Relaxed structures from a DFT study of Hf on Ta's site in Ta3N5 (Cmcm)

They can include metastable forms and reference structures, such as a clean host or a free molecule. Learned potentials proposed many of the starting structures, and made any amorphous part.

A periodic cell (HfN100Ta59, charge +3), relaxed in r2SCAN:
160
Lattice="5.8084 -5.1308 10.2984 5.8084 -5.1308 -10.2984 13.553 5.1308 0" pbc="T T T"
Ta 15.471 -1.354 -9.665
N 13.548 -1.967 -9.539
N 5.807 -5.012 -8.357
Ta 9.691 -3.074 -7.725
Ta 13.544 -3.11 -7.724
N 11.612 -2.4 -7.724
N 15.463 -2.421 -7.724
N 5.809 -5.012 -7.099
N 9.677 -4.627 -6.386
N 13.55 -4.645 -6.381
N 15.495 0.51 -6.373
N 9.689 -1.962 -5.885
N 13.547 -1.966 -5.91
N 17.4 -1.963 -5.941
N 21.326 -1.96 -5.945
Ta 9.699 -6.48 -5.797
N 5.803 -2.101 -5.779
Ta 7.768 -1.377 -5.752
Ta 11.626 -1.353 -5.763
Ta 15.47 -1.353 -5.783
Ta 19.359 -1.619 -5.705
Ta 13.554 -3.756 -4.543
Ta 17.383 -3.793 -4.529
Ta 9.703 -3.748 -4.538
Ta 15.47 1.371 -4.521
N 7.773 -3.174 -4.354
N 11.629 -3.153 -4.386
N 15.487 -3.154 -4.398
N 19.362 -3.177 -4.424
Ta 5.809 -3.599 -4.274
N 3.836 -3.174 -4.338
N 13.545 2.014 -4.342
N 19.353 -0.431 -4.129
N 9.695 -5.604 -3.948
N 13.592 -5.607 -3.942
N 7.787 -0.477 -3.908
N 11.637 -0.473 -3.92
N 15.448 -0.479 -3.93
N 11.62 -7.783 -2.598
Ta 9.601 -7.096 -2.607
Ta 13.647 -7.11 -2.603
N 5.812 -2.653 -2.554
N 9.71 -2.686 -2.565
N 13.566 -2.707 -2.577
N 17.434 -2.676 -2.606
N 21.261 -2.651 -2.616
Ta 11.65 -2.013 -2.578
Ta 15.491 -2.01 -2.587
Ta 19.337 -1.948 -2.562
Ta 13.531 3.187 -2.589
Ta 3.799 -1.967 -2.543
Ta 7.832 -1.982 -2.546
N 11.627 2.456 -2.544
N 15.455 2.483 -2.535
N 19.351 -0.442 -1.268
N 9.641 -5.603 -1.242
N 13.598 -5.607 -1.241
N 17.447 -5.605 -1.23
N 21.259 -5.61 -1.219
N 3.889 -0.474 -1.203
N 7.785 -0.478 -1.209
N 11.618 -0.489 -1.229
N 15.51 -0.483 -1.236
Ta 11.617 -8.729 -0.88
N 9.644 -8.306 -0.812
N 13.582 -8.304 -0.797
N 3.885 -3.157 -0.761
N 7.755 -3.159 -0.762
N 11.63 -3.162 -0.763
N 15.501 -3.152 -0.769
N 19.354 -3.118 -0.808
N 9.678 1.977 -0.752
N 13.554 1.951 -0.726
Ta 9.696 -3.763 -0.612
Ta 13.563 -3.764 -0.624
Ta 17.426 -3.758 -0.627
Ta 21.278 -3.76 -0.627
Ta 5.826 -3.737 -0.572
Ta 11.574 1.338 -0.623
Ta 15.536 1.339 -0.617
Ta 7.746 1.374 -0.607
N 11.611 -7.232 0.628
Ta 9.655 -6.512 0.601
Ta 13.575 -6.508 0.603
Ta 17.435 -6.485 0.614
Ta 3.891 -1.35 0.646
Ta 7.768 -1.364 0.635
Ta 11.624 -1.39 0.621
Ta 15.496 -1.39 0.616
Ta 19.353 -1.371 0.602
Ta 13.552 3.509 0.553
N 15.497 -7.092 0.734
N 21.284 -1.964 0.727
N 5.827 -1.968 0.765
N 9.693 -1.99 0.766
N 13.563 -1.98 0.763
N 17.435 -1.972 0.754
N 11.592 3.167 0.79
N 15.517 3.17 0.794
N 9.724 -4.67 1.222
N 13.524 -4.663 1.219
N 5.816 -4.649 1.218
N 17.441 -4.633 1.218
N 21.301 -4.622 1.222
N 3.865 0.503 1.235
N 7.743 0.485 1.232
N 11.572 0.467 1.214
N 15.538 0.469 1.213
Hf 11.614 -8.089 2.573
N 9.627 -7.444 2.575
N 13.595 -7.446 2.574
Ta 5.825 -3.114 2.575
Ta 9.696 -3.134 2.574
Ta 13.555 -3.132 2.574
Ta 17.428 -3.111 2.574
Ta 21.284 -3.078 2.574
N 3.905 -2.425 2.574
N 7.761 -2.441 2.574
N 11.629 -2.439 2.574
N 15.5 -2.436 2.574
N 19.365 -2.382 2.574
Ta 11.581 1.978 2.574
Ta 15.518 1.98 2.574
N 13.553 2.518 2.573
N 9.719 -4.67 3.927
N 13.528 -4.663 3.929
N 5.816 -4.649 3.929
N 17.441 -4.633 3.93
N 11.574 0.467 3.935
N 15.538 0.469 3.935
N 5.826 -1.968 4.383
N 9.692 -1.988 4.381
N 13.563 -1.98 4.385
N 17.434 -1.973 4.394
N 21.283 -1.965 4.42
Ta 9.653 -6.512 4.548
Ta 7.767 -1.363 4.514
Ta 11.624 -1.391 4.527
Ta 15.495 -1.39 4.532
Ta 19.352 -1.368 4.543
Ta 5.826 -3.733 5.721
Ta 9.697 -3.764 5.759
Ta 13.564 -3.765 5.772
Ta 17.427 -3.757 5.776
Ta 15.536 1.34 5.763
N 3.884 -3.155 5.909
N 7.758 -3.158 5.911
N 11.631 -3.161 5.91
N 15.501 -3.151 5.917
N 9.643 -5.604 6.391
N 11.62 -0.49 6.378
N 15.51 -0.483 6.384
N 19.351 -0.441 6.413
N 9.713 -2.687 7.714
N 13.567 -2.708 7.726
Ta 11.652 -2.013 7.727
Ta 15.492 -2.009 7.736
N 19.353 -0.429 9.276
N 11.629 -3.154 9.536
Ta 9.703 -3.749 9.688

A periodic cell (HfN100Ta59, atomic moments summing to 0.8 μB), relaxed in r2SCAN:
160
Lattice="5.8084 -5.1308 10.2984 5.8084 -5.1308 -10.2984 13.553 5.1308 0" pbc="T T T"
Ta 15.499 -1.367 -9.667
N 13.559 -1.974 -9.54
N 5.812 -4.965 -8.453
Ta 9.687 -3.086 -7.724
Ta 13.556 -3.108 -7.724
N 11.617 -2.409 -7.724
N 15.475 -2.417 -7.723
N 5.799 -4.959 -6.974
N 13.553 -4.65 -6.382
N 9.671 -4.637 -6.383
N 15.492 0.498 -6.373
N 9.695 -1.969 -5.886
N 13.558 -1.974 -5.908
N 17.412 -2.004 -5.918
N 21.312 -1.999 -5.924
Ta 9.675 -6.497 -5.79
N 5.804 -2.081 -5.799
Ta 7.763 -1.386 -5.767
Ta 11.632 -1.364 -5.763
Ta 15.498 -1.366 -5.78
Ta 19.359 -1.395 -5.801
Ta 9.704 -3.759 -4.54
Ta 13.563 -3.758 -4.541
Ta 17.423 -3.768 -4.539
Ta 15.468 1.366 -4.524
N 3.838 -3.171 -4.357
N 7.774 -3.173 -4.367
N 11.63 -3.161 -4.386
N 15.49 -3.161 -4.391
N 19.361 -3.168 -4.406
Ta 5.808 -3.625 -4.321
N 13.545 1.992 -4.344
N 19.354 -0.434 -4.052
N 9.69 -5.612 -3.939
N 13.58 -5.614 -3.938
N 7.775 -0.485 -3.911
N 11.632 -0.482 -3.92
N 15.47 -0.485 -3.927
N 11.619 -7.813 -2.572
Ta 9.616 -7.12 -2.603
Ta 13.625 -7.126 -2.597
N 5.811 -2.684 -2.58
N 9.702 -2.688 -2.567
N 13.56 -2.71 -2.574
N 17.425 -2.688 -2.592
N 21.273 -2.665 -2.602
Ta 7.816 -1.996 -2.554
Ta 11.645 -2.015 -2.568
Ta 15.49 -2.014 -2.58
Ta 19.342 -1.983 -2.609
N 11.617 2.444 -2.556
Ta 3.809 -1.991 -2.548
N 15.465 2.465 -2.548
Ta 13.532 3.148 -2.536
N 19.347 -0.461 -1.258
N 9.648 -5.61 -1.239
N 13.583 -5.616 -1.24
N 17.44 -5.614 -1.229
N 21.279 -5.616 -1.223
N 3.881 -0.482 -1.211
N 7.774 -0.483 -1.213
N 11.634 -0.493 -1.222
N 15.485 -0.487 -1.225
Ta 11.616 -8.754 -0.832
N 9.646 -8.303 -0.794
N 13.582 -8.304 -0.784
N 3.877 -3.164 -0.764
N 7.743 -3.163 -0.764
N 11.62 -3.178 -0.763
N 15.494 -3.17 -0.767
N 19.353 -3.139 -0.805
N 9.682 1.971 -0.757
N 13.551 1.964 -0.741
Ta 5.807 -3.761 -0.582
Ta 9.686 -3.772 -0.613
Ta 13.558 -3.774 -0.625
Ta 17.425 -3.761 -0.627
Ta 21.276 -3.766 -0.627
Ta 7.755 1.373 -0.609
Ta 11.615 1.364 -0.606
Ta 15.486 1.364 -0.6
N 11.613 -7.215 0.648
Ta 9.657 -6.521 0.614
Ta 13.572 -6.519 0.618
Ta 17.441 -6.495 0.615
Ta 3.867 -1.366 0.64
Ta 7.754 -1.371 0.631
Ta 11.619 -1.385 0.617
Ta 15.488 -1.387 0.612
Ta 19.349 -1.377 0.591
N 15.503 -7.1 0.736
N 21.28 -1.971 0.728
Ta 13.553 3.744 0.657
N 5.814 -1.969 0.764
N 9.683 -1.987 0.763
N 13.556 -1.985 0.763
N 17.428 -1.98 0.753
N 11.605 3.13 0.772
N 15.504 3.133 0.772
N 5.809 -4.654 1.223
N 9.703 -4.669 1.222
N 13.532 -4.667 1.22
N 17.445 -4.644 1.221
N 21.301 -4.633 1.222
N 3.864 0.493 1.232
N 7.745 0.481 1.231
N 11.583 0.457 1.225
N 15.518 0.458 1.225
Hf 11.612 -8.151 2.575
N 9.619 -7.441 2.574
N 13.605 -7.445 2.574
Ta 5.807 -3.11 2.575
Ta 9.689 -3.129 2.574
Ta 13.551 -3.129 2.573
Ta 17.428 -3.113 2.575
Ta 21.283 -3.088 2.574
N 11.62 -2.453 2.574
N 15.496 -2.453 2.574
N 3.889 -2.422 2.574
N 7.752 -2.44 2.574
N 19.363 -2.397 2.573
Ta 11.612 1.987 2.576
Ta 15.483 1.988 2.573
N 13.552 2.532 2.577
N 5.81 -4.655 3.925
N 9.702 -4.668 3.926
N 13.532 -4.667 3.927
N 17.445 -4.644 3.929
N 11.586 0.457 3.926
N 15.518 0.457 3.923
N 5.813 -1.968 4.383
N 9.683 -1.987 4.385
N 13.557 -1.986 4.384
N 17.428 -1.98 4.396
N 21.279 -1.972 4.419
Ta 9.656 -6.521 4.535
Ta 7.753 -1.371 4.516
Ta 11.619 -1.387 4.533
Ta 15.488 -1.387 4.536
Ta 19.349 -1.377 4.562
Ta 5.81 -3.76 5.73
Ta 15.488 1.362 5.746
Ta 9.688 -3.773 5.762
Ta 13.559 -3.773 5.771
Ta 17.427 -3.76 5.777
N 3.876 -3.162 5.913
N 7.744 -3.164 5.911
N 11.621 -3.178 5.912
N 15.495 -3.17 5.916
N 9.649 -5.611 6.388
N 11.633 -0.494 6.372
N 15.486 -0.488 6.374
N 19.346 -0.46 6.408
N 9.703 -2.689 7.715
N 13.561 -2.71 7.723
Ta 11.645 -2.016 7.718
Ta 15.49 -2.015 7.728
N 19.351 -0.433 9.201
N 11.63 -3.162 9.536
Ta 9.703 -3.759 9.687

A periodic cell (HfN100Ta59, charge +2, atomic moments summing to 0.7 μB), relaxed in r2SCAN:
160
Lattice="5.8084 -5.1308 10.2984 5.8084 -5.1308 -10.2984 13.553 5.1308 0" pbc="T T T"
Ta 15.485 -1.361 -9.662
N 13.555 -1.97 -9.534
N 5.804 -5 -8.398
Ta 9.691 -3.081 -7.719
Ta 13.551 -3.11 -7.719
N 11.617 -2.405 -7.719
N 15.472 -2.419 -7.718
N 5.809 -5.004 -7.053
N 9.677 -4.633 -6.378
N 13.553 -4.647 -6.375
N 15.496 0.504 -6.367
N 9.694 -1.966 -5.88
N 13.555 -1.969 -5.903
N 17.408 -1.986 -5.925
N 21.32 -1.984 -5.927
Ta 9.688 -6.489 -5.787
N 5.804 -2.095 -5.783
Ta 19.361 -1.501 -5.751
Ta 7.769 -1.382 -5.755
Ta 11.632 -1.358 -5.758
Ta 15.486 -1.36 -5.775
Ta 9.707 -3.751 -4.534
Ta 13.563 -3.756 -4.536
Ta 17.409 -3.777 -4.534
Ta 15.471 1.369 -4.519
N 7.778 -3.172 -4.352
N 11.633 -3.156 -4.379
N 15.493 -3.157 -4.387
N 19.363 -3.15 -4.42
Ta 5.811 -3.596 -4.286
N 3.836 -3.171 -4.338
N 13.547 2.007 -4.334
N 19.354 -0.42 -4.1
N 9.69 -5.606 -3.938
N 13.591 -5.608 -3.934
N 7.786 -0.481 -3.905
N 11.638 -0.477 -3.915
N 15.461 -0.481 -3.924
N 11.621 -7.788 -2.581
Ta 9.603 -7.105 -2.599
Ta 13.644 -7.114 -2.594
N 5.813 -2.658 -2.558
N 9.711 -2.685 -2.559
N 13.567 -2.707 -2.569
N 17.433 -2.679 -2.594
N 21.264 -2.656 -2.604
Ta 11.651 -2.011 -2.566
Ta 15.493 -2.01 -2.577
Ta 19.339 -1.96 -2.576
Ta 13.532 3.172 -2.563
Ta 3.8 -1.976 -2.539
Ta 7.831 -1.986 -2.543
N 11.626 2.453 -2.545
N 15.458 2.477 -2.535
N 19.351 -0.448 -1.26
N 9.644 -5.606 -1.234
N 13.596 -5.611 -1.233
N 17.448 -5.608 -1.224
N 21.272 -5.612 -1.215
N 3.882 -0.477 -1.2
N 7.784 -0.479 -1.205
N 11.633 -0.488 -1.219
N 15.495 -0.483 -1.225
Ta 11.619 -8.727 -0.856
N 9.644 -8.303 -0.8
N 13.587 -8.303 -0.786
N 3.881 -3.16 -0.76
N 7.752 -3.161 -0.758
N 11.628 -3.17 -0.758
N 15.501 -3.16 -0.763
N 19.355 -3.123 -0.805
N 9.683 1.974 -0.752
N 13.554 1.978 -0.72
Ta 9.693 -3.767 -0.606
Ta 13.563 -3.769 -0.616
Ta 17.428 -3.76 -0.621
Ta 21.279 -3.762 -0.62
Ta 5.818 -3.744 -0.57
Ta 7.753 1.374 -0.603
Ta 11.598 1.353 -0.607
Ta 15.512 1.353 -0.602
N 11.613 -7.226 0.644
Ta 9.657 -6.515 0.615
Ta 13.576 -6.513 0.618
Ta 17.441 -6.489 0.619
Ta 3.88 -1.359 0.649
Ta 7.762 -1.367 0.638
Ta 11.624 -1.388 0.624
Ta 15.494 -1.388 0.619
Ta 19.354 -1.373 0.604
Ta 13.553 3.621 0.61
N 15.502 -7.095 0.741
N 21.284 -1.966 0.734
N 5.821 -1.969 0.77
N 9.69 -1.987 0.771
N 13.563 -1.984 0.768
N 17.434 -1.975 0.759
N 11.599 3.143 0.784
N 15.512 3.146 0.787
N 5.812 -4.651 1.225
N 9.717 -4.669 1.228
N 13.529 -4.666 1.226
N 17.445 -4.637 1.224
N 21.303 -4.628 1.228
N 3.866 0.498 1.239
N 7.745 0.484 1.237
N 11.583 0.461 1.225
N 15.528 0.462 1.224
Hf 11.614 -8.13 2.578
N 9.625 -7.441 2.58
N 13.601 -7.446 2.58
Ta 5.818 -3.112 2.582
Ta 9.694 -3.131 2.58
Ta 13.556 -3.131 2.58
Ta 17.43 -3.112 2.58
Ta 21.286 -3.084 2.579
N 3.897 -2.423 2.58
N 7.757 -2.44 2.58
N 11.627 -2.446 2.58
N 15.5 -2.444 2.579
N 19.366 -2.388 2.58
Ta 11.597 1.978 2.58
Ta 15.505 1.98 2.58
N 13.554 2.52 2.578
N 9.713 -4.669 3.932
N 13.531 -4.666 3.933
N 5.812 -4.65 3.935
N 17.445 -4.638 3.935
N 11.584 0.462 3.935
N 15.528 0.462 3.935
N 5.821 -1.969 4.39
N 9.69 -1.986 4.388
N 13.562 -1.984 4.39
N 17.434 -1.975 4.4
N 21.282 -1.967 4.425
Ta 9.654 -6.515 4.545
Ta 7.762 -1.366 4.522
Ta 11.624 -1.388 4.537
Ta 15.493 -1.388 4.541
Ta 19.352 -1.369 4.558
Ta 5.819 -3.741 5.733
Ta 9.693 -3.768 5.765
Ta 13.563 -3.77 5.776
Ta 17.428 -3.759 5.781
Ta 15.511 1.355 5.759
N 3.88 -3.158 5.92
N 7.753 -3.159 5.918
N 11.629 -3.169 5.916
N 15.501 -3.16 5.923
N 9.645 -5.606 6.394
N 11.634 -0.488 6.38
N 15.495 -0.482 6.385
N 19.351 -0.448 6.42
N 9.713 -2.686 7.719
N 13.567 -2.707 7.729
Ta 11.652 -2.011 7.726
Ta 15.493 -2.01 7.737
N 19.354 -0.42 9.259
N 11.633 -3.156 9.539
Ta 9.707 -3.752 9.695

A periodic cell (HfN50Ta29, charge +3), relaxed in HSE06:
80
Lattice="0 -10.2616 0 0 0 10.2984 -9.6807 -5.1308 0" pbc="T T T"
Ta -7.7 -11.649 0.609
Ta -3.867 -11.618 0.63
N -0.002 -7.235 0.625
Ta -9.676 -6.758 0.554
Ta -5.805 -6.491 0.624
Ta -1.974 -6.518 0.614
N -5.795 -12.237 0.736
N -3.884 -7.114 0.736
N -7.73 -7.107 0.796
N -1.949 -1.98 0.79
N -7.739 -9.797 1.197
N -3.862 -9.764 1.222
N -1.943 -4.664 1.196
N -5.821 -4.634 1.218
N -0.005 -10.136 1.956
N -7.695 -12.563 2.574
Ta -7.728 -8.294 2.571
Ta -3.896 -8.223 2.574
Hf -0.002 -8.08 2.573
N -5.793 -7.555 2.573
N -1.99 -7.412 2.574
Ta -1.965 -3.164 2.571
Ta -5.798 -3.094 2.573
N -0.002 -2.598 2.572
N -3.888 -2.427 2.572
N -0.001 -10.14 3.186
N -7.732 -9.796 3.949
N -3.854 -9.765 3.927
N -1.942 -4.664 3.95
N -5.821 -4.634 3.93
N -5.796 -12.238 4.408
N -7.73 -7.11 4.35
N -3.886 -7.114 4.409
N -1.949 -1.982 4.354
Ta -7.702 -11.647 4.541
Ta -3.867 -11.62 4.519
N -0.002 -7.235 4.521
Ta -5.808 -6.49 4.526
Ta -1.976 -6.515 4.534
Ta -9.677 -6.757 4.592
Ta -7.711 -8.912 5.769
Ta -3.904 -8.886 5.751
Ta -5.777 -3.756 5.753
Ta -1.975 -3.776 5.769
N -9.677 -8.258 5.907
N -5.83 -8.275 5.927
N -3.849 -3.146 5.924
N -7.708 -13.417 5.958
Ta -0.003 -8.704 5.993
N -1.968 -8.286 5.958
N -9.679 -5.536 6.184
N -7.694 -10.731 6.379
N -3.868 -10.731 6.352
N -5.808 -5.6 6.356
N -2.002 -5.599 6.377
N -5.738 -12.9 7.723
Ta -7.565 -12.223 7.725
Ta -3.807 -12.216 7.724
N -7.799 -7.753 7.723
N -3.934 -7.778 7.725
N 0.001 -7.755 7.723
Ta -5.853 -7.091 7.723
Ta -2.1 -7.087 7.723
Ta -9.668 -6.992 7.721
N -1.875 -2.623 7.722
N -7.68 -10.728 9.067
N -3.859 -10.731 9.091
N -5.805 -5.6 9.09
N -1.999 -5.598 9.068
N -9.679 -5.537 9.257
N -7.71 -13.418 9.489
Ta -0.006 -8.704 9.451
N -9.678 -8.258 9.536
N -5.83 -8.275 9.521
N -1.969 -8.288 9.49
N -3.851 -3.146 9.523
Ta -7.711 -8.909 9.674
Ta -3.906 -8.887 9.693
Ta -5.779 -3.756 9.691
Ta -1.977 -3.775 9.673

A periodic cell (HfN50Ta29, charge +2, net moment 1 μB), relaxed in HSE06:
80
Lattice="0 -10.2616 0 0 0 10.2984 -9.6807 -5.1308 0" pbc="T T T"
Ta -7.705 -11.656 0.615
Ta -3.857 -11.626 0.628
N -0.002 -7.238 0.635
Ta -9.674 -6.64 0.598
Ta -5.814 -6.494 0.622
Ta -1.97 -6.523 0.619
N -5.791 -12.239 0.735
N -3.889 -7.112 0.733
N -7.735 -7.131 0.783
N -1.941 -2.002 0.779
N -7.752 -9.805 1.203
N -3.865 -9.768 1.219
N -1.931 -4.671 1.203
N -5.819 -4.636 1.219
N -0.005 -10.134 1.902
N -7.689 -12.572 2.574
Ta -7.742 -8.296 2.572
Ta -3.892 -8.226 2.573
Hf -0.002 -8.136 2.573
N -5.797 -7.555 2.572
N -1.993 -7.427 2.573
Ta -1.949 -3.164 2.572
Ta -5.8 -3.096 2.575
N 0 -2.599 2.571
N -3.883 -2.422 2.573
N -9.679 -15.274 3.231
N -7.745 -9.803 3.942
N -3.858 -9.768 3.927
N -1.929 -4.671 3.944
N -5.817 -4.638 3.933
N -5.792 -12.238 4.41
N -7.738 -7.133 4.362
N -3.889 -7.113 4.411
N -1.942 -2.002 4.365
Ta -7.706 -11.652 4.537
Ta -3.858 -11.624 4.523
N -0.002 -7.239 4.512
Ta -9.677 -6.631 4.545
Ta -5.817 -6.497 4.527
Ta -1.971 -6.521 4.529
Ta -7.737 -8.896 5.76
Ta -3.907 -8.889 5.751
Ta -5.776 -3.756 5.754
Ta -1.949 -3.761 5.76
N -5.832 -8.28 5.929
N -9.678 -8.233 5.914
N -3.847 -3.147 5.926
N -7.706 -13.417 5.959
Ta -0.004 -8.705 5.981
N -1.971 -8.286 5.959
N 0.001 -0.395 6.203
N -7.706 -10.729 6.372
N -3.863 -10.734 6.356
N -5.814 -5.602 6.356
N -1.986 -5.597 6.369
N -5.744 -12.901 7.725
Ta -7.575 -12.213 7.726
Ta -3.808 -12.228 7.725
N -7.792 -7.766 7.722
N -3.931 -7.777 7.724
N 0 -7.759 7.724
Ta -5.852 -7.103 7.722
Ta -2.092 -7.078 7.723
Ta -9.669 -7.033 7.721
N -1.885 -2.635 7.723
N -7.692 -10.727 9.074
N -3.856 -10.733 9.09
N -5.811 -5.604 9.085
N -1.985 -5.597 9.073
N -9.68 -5.525 9.24
N -7.707 -13.418 9.49
Ta -0.005 -8.707 9.464
N -5.833 -8.279 9.519
N -1.97 -8.287 9.489
N -9.679 -8.235 9.53
N -3.849 -3.15 9.522
Ta -7.737 -8.894 9.685
Ta -3.908 -8.887 9.691
Ta -5.778 -3.761 9.691
Ta -1.954 -3.762 9.683

A periodic cell (HfN50Ta29, charge +1), relaxed in HSE06:
80
Lattice="0 -10.2616 0 0 0 10.2984 -9.6807 -5.1308 0" pbc="T T T"
Ta -7.705 -11.652 0.615
Ta -3.849 -11.627 0.629
N -0.005 -7.232 0.637
Ta -9.677 -6.55 0.642
Ta -5.827 -6.498 0.623
Ta -1.973 -6.519 0.619
N -5.792 -12.237 0.737
N -3.892 -7.11 0.735
N -7.739 -7.145 0.777
N -1.944 -2.016 0.772
N -7.759 -9.808 1.207
N -3.869 -9.768 1.221
N -1.925 -4.674 1.206
N -5.818 -4.638 1.218
N -0.012 -10.136 1.843
N -7.689 -12.57 2.572
Ta -7.762 -8.289 2.575
Ta -3.898 -8.225 2.574
Hf -0.009 -8.167 2.572
N -5.802 -7.551 2.574
N -2.003 -7.43 2.572
Ta -1.938 -3.155 2.574
Ta -5.803 -3.095 2.573
N -0.005 -2.624 2.573
N -3.887 -2.415 2.571
N -0.004 -10.15 3.281
N -7.749 -9.808 3.94
N -3.862 -9.769 3.928
N -1.931 -4.675 3.94
N -5.816 -4.638 3.93
N -5.793 -12.238 4.407
N -7.739 -7.145 4.369
N -3.893 -7.111 4.41
N -1.944 -2.014 4.371
Ta -7.707 -11.651 4.535
Ta -3.849 -11.628 4.521
N -0.005 -7.236 4.511
Ta -9.678 -6.538 4.502
Ta -5.83 -6.497 4.526
Ta -1.975 -6.517 4.53
Ta -7.752 -8.884 5.757
Ta -3.903 -8.886 5.753
Ta -5.775 -3.756 5.756
Ta -1.93 -3.749 5.756
N -9.676 -8.25 5.935
N -5.827 -8.281 5.929
N -3.848 -3.148 5.923
Ta -9.68 -13.846 5.973
N -7.707 -13.424 5.958
N -1.964 -8.291 5.961
N -9.679 -5.533 6.218
N -7.715 -10.731 6.369
N -3.864 -10.732 6.358
N -5.809 -5.602 6.361
N -1.968 -5.599 6.367
N -9.676 -12.891 7.724
N -5.748 -12.904 7.724
Ta -7.588 -12.207 7.726
Ta -3.808 -12.235 7.724
N -7.774 -7.774 7.722
N -3.918 -7.78 7.725
Ta -9.663 -7.067 7.72
Ta -5.84 -7.109 7.723
Ta -2.07 -7.075 7.724
N -1.893 -2.643 7.722
N -7.698 -10.729 9.072
N -3.854 -10.732 9.085
N -5.807 -5.602 9.085
N -1.978 -5.598 9.072
N -9.68 -5.532 9.227
N -7.709 -13.422 9.492
Ta -0.002 -8.715 9.474
N -9.677 -8.251 9.508
N -5.829 -8.281 9.52
N -1.965 -8.29 9.489
N -3.848 -3.148 9.524
Ta -7.753 -8.885 9.691
Ta -3.907 -8.887 9.689
Ta -5.777 -3.756 9.688
Ta -1.933 -3.751 9.689

A periodic cell (HfN50Ta29, net moment 1 μB), relaxed in HSE06:
80
Lattice="0 -10.2616 0 0 0 10.2984 -9.6807 -5.1308 0" pbc="T T T"
Ta -7.716 -11.647 0.616
Ta -3.85 -11.625 0.627
Ta -9.679 -6.503 0.62
Ta -5.826 -6.496 0.621
Ta -1.964 -6.515 0.62
N -5.794 -12.235 0.737
N -0.004 -7.208 0.65
N -3.891 -7.109 0.735
N -7.74 -7.133 0.765
N -1.943 -2.003 0.764
N -7.755 -9.8 1.207
N -3.873 -9.766 1.222
N -1.934 -4.668 1.212
N -5.816 -4.636 1.218
N -9.675 -15.245 1.853
N -7.684 -12.568 2.571
Ta -7.779 -8.27 2.566
Ta -3.9 -8.218 2.574
Hf -0.01 -8.165 2.572
N -5.807 -7.54 2.571
N -2.009 -7.432 2.572
Ta -5.803 -3.088 2.571
Ta -1.925 -3.137 2.579
N -0.008 -2.596 2.576
N -3.884 -2.405 2.571
N -0.012 -10.119 3.331
N -7.746 -9.799 3.934
N -3.867 -9.767 3.926
N -1.93 -4.667 3.938
N -5.815 -4.637 3.927
N -5.796 -12.238 4.405
N -7.739 -7.136 4.377
N -3.892 -7.108 4.406
N -1.949 -2.008 4.384
Ta -7.719 -11.643 4.532
Ta -3.855 -11.625 4.524
N -0.003 -7.201 4.494
Ta -5.828 -6.496 4.526
Ta -1.966 -6.513 4.53
Ta 0 -1.386 4.538
Ta -7.752 -8.885 5.75
Ta -3.896 -8.885 5.754
Ta -5.78 -3.756 5.752
Ta -1.929 -3.751 5.763
Ta -9.679 -13.891 5.933
N -7.713 -13.423 5.944
N -9.675 -8.286 5.931
N -5.82 -8.28 5.924
N -1.957 -8.289 5.942
N -3.856 -3.147 5.922
N -0.002 -0.416 6.292
N -7.715 -10.735 6.37
N -3.865 -10.731 6.361
N -5.806 -5.602 6.361
N -1.97 -5.604 6.372
N -9.677 -12.943 7.718
N -5.763 -12.912 7.723
Ta -7.615 -12.222 7.721
Ta -3.817 -12.244 7.725
N -7.752 -7.79 7.724
N -3.901 -7.79 7.723
Ta -9.66 -7.107 7.729
Ta -5.827 -7.116 7.723
Ta -2.038 -7.09 7.724
N -1.913 -2.667 7.721
N -7.708 -10.733 9.067
N -3.855 -10.732 9.083
N -5.803 -5.601 9.08
N -1.968 -5.603 9.07
N -9.665 -5.547 9.146
N -7.715 -13.421 9.502
Ta -0.002 -8.761 9.496
N -9.678 -8.286 9.515
N -5.82 -8.279 9.524
N -1.958 -8.291 9.503
N -3.855 -3.146 9.526
Ta -7.756 -8.885 9.681
Ta -3.9 -8.886 9.692
Ta -5.784 -3.755 9.688
Ta -1.93 -3.751 9.695

A periodic cell (HfN50Ta29, charge -1), relaxed in HSE06:
80
Lattice="0 -10.2616 0 0 0 10.2984 -9.6807 -5.1308 0" pbc="T T T"
Ta -7.744 -11.637 0.621
Ta -3.863 -11.63 0.612
Ta -9.678 -6.513 0.597
Ta -5.809 -6.499 0.614
Ta -1.93 -6.511 0.625
N -5.793 -12.244 0.744
N -3.888 -7.114 0.74
N 0.001 -7.072 0.7
N -7.744 -7.116 0.757
N -1.937 -1.982 0.76
N -7.738 -9.78 1.217
N -3.871 -9.776 1.217
N 0 -9.816 1.155
N -5.814 -4.646 1.217
N -1.949 -4.649 1.215
N -7.683 -12.622 2.574
Ta -7.758 -8.249 2.571
Ta -3.888 -8.232 2.572
Hf -0.007 -8.242 2.571
N -5.815 -7.546 2.572
N -2.005 -7.487 2.568
Ta -5.808 -3.099 2.571
Ta -1.942 -3.119 2.571
N -0.001 -2.454 2.572
N -3.867 -2.419 2.571
N -7.731 -9.78 3.931
N -3.866 -9.777 3.929
N -5.809 -4.646 3.929
N -1.945 -4.65 3.93
N -9.676 -14.946 3.991
N -5.794 -12.244 4.399
N -7.744 -7.115 4.384
N -3.889 -7.114 4.402
N -0.002 -7.074 4.441
N -1.938 -1.983 4.383
Ta -7.746 -11.639 4.525
Ta -3.866 -11.63 4.536
Ta -5.812 -6.498 4.535
Ta -1.932 -6.508 4.525
Ta -9.679 -6.513 4.553
Ta -7.739 -8.9 5.763
Ta -3.871 -8.885 5.762
Ta 0 -8.908 5.764
Ta -5.806 -3.755 5.762
Ta -1.939 -3.767 5.764
N -7.737 -13.419 5.919
N -9.676 -8.305 5.918
N -5.807 -8.284 5.92
N -1.936 -8.29 5.92
N -3.867 -3.153 5.918
N -7.727 -10.74 6.372
N -3.87 -10.74 6.365
N -5.811 -5.609 6.366
N -1.954 -5.609 6.368
N -0.001 -0.497 6.391
N -5.8 -12.956 7.722
N -9.676 -12.934 7.724
Ta -7.733 -12.272 7.723
Ta -3.857 -12.275 7.723
N -7.737 -7.83 7.724
N -3.872 -7.825 7.723
Ta -9.668 -7.162 7.724
Ta -5.798 -7.144 7.724
Ta -1.919 -7.142 7.724
N -1.936 -2.699 7.721
N -7.718 -10.741 9.073
N -3.865 -10.741 9.076
N -9.676 -5.628 9.053
N -5.805 -5.61 9.077
N -1.951 -5.609 9.07
N -7.737 -13.421 9.527
N -9.679 -8.309 9.527
N -5.808 -8.286 9.527
N -1.937 -8.288 9.526
N -3.867 -3.153 9.527
Ta -7.743 -8.897 9.678
Ta -3.876 -8.884 9.678
Ta -0.001 -8.906 9.675
Ta -5.809 -3.754 9.68
Ta -1.941 -3.769 9.677
